Relaxed structures: Mn6Hg2CN

In Mn6Hg2CN, every Hg atom was replaced by Mg, Co, Ni or Cd. Each began in the structure of Mn6Hg2CN, and the atoms and the lattice relaxed within its symmetry.

Mn6Co2CN (P4/mmm), held on the lattice of Mn6Hg2CN, spin-polarized, relaxed in PBE (VASP):
{"group": "P4/mmm", "cell": {"a": 4.028, "c": 8.094}, "sites": [["C", "1b", 0, 0, 0.5], ["Co", "2h", 0.5, 0.5, 0.2487], ["Mn", "2e", 0, 0.5, 0.5], ["Mn", "2f", 0, 0.5, 0], ["Mn", "2g", 0, 0, 0.2514], ["N", "1a", 0, 0, 0]]}
